ZrTiV3Ir (R3m)

ZrTiV3Ir was derived from Zr2V3Ir (R-3m) by replacing 50% of the Zr by Ti in an ordered pattern.

Method
r2SCAN: meta-GGA DFT (our DFT code), gave the structure
HSE06: hybrid DFT (our DFT code), relaxed for itself
PBEsol: plane-wave DFT (our DFT code), relaxed for itself
RPA@r2SCAN: random-phase approximation (VASP), at the r2SCAN geometry

Computing times, on virtual CPUs of a shared AMD EPYC server
Method | k-points | One run
r2SCAN (our DFT code) | 9×9×9 | 89 s on 1 CPU
r2SCAN (VASP) | 9×9×9 | not given
PBEsol (our DFT code) | 9×9×9 | 88 s on 1 CPU
rMS-RPBEl (VASP) | 9×9×9 | not given
r2SCAN+rVV10 (our DFT code) | 9×9×9 | 54 s on 1 CPU
HSE03 (our DFT code) | 7×7×7 | 2 min on 4 CPUs
HSE06 (our DFT code) | 7×7×7 | 1.8 min on 4 CPUs
RPA@r2SCAN (VASP) | n/a | not given
One run is the wall time to compute the 6-atom cell from scratch, at fixed geometry with those k-points, plus any analysis of its bands, orbitals and charges, which differs between methods. The RPA's time for a cell covers about twenty starts of its program, on the primitive cell and several k-meshes, which count as one run.

The RPA's numerical error is about 5 meV per atom in a crystal with a clear gap and 15 in one without, or at times three times that, so it doesn't resolve smaller differences. HSE06 tends to make a metal's bands too wide and its moments too large, so a GGA is often nearer to measurement. The density of states is a broadened average over interpolated bands, and can be 20% or more from the value at the Fermi level itself.

Structure
data_ZrTiV3Ir
_symmetry_space_group_name_H-M 'R3m'
_symmetry_Int_Tables_number 160
_cell_length_a 5.086
_cell_length_b 5.086
_cell_length_c 12.612
_cell_angle_alpha 90
_cell_angle_beta 90
_cell_angle_gamma 120
loop_
_atom_site_label
_atom_site_fract_x
_atom_site_fract_y
_atom_site_fract_z
V1 0.3327 0.1663 0.1662
Ti1 0 0 0.3756
Zr1 0 0 0.6262
Ir1 0 0 0.9996

Properties
Property | r2SCAN | HSE06 | PBEsol | RPA@r2SCAN
Formation energy (eV/atom) | −0.454 | −0.495 | −0.411 | −0.432
Volume per atom (Å³) | 15.70 | 15.50 | 15.34 | n/a
Density of states at E_F (states/eV per atom) | 0.49 | 0.29 | 0.61 | n/a

It has no band gap in r2SCAN. It has none in HSE03 or HSE06 either.

Stability
At 0 K, the machine-learned potential PET-OMat-S finds no imaginary vibration in a supercell of 48 atoms.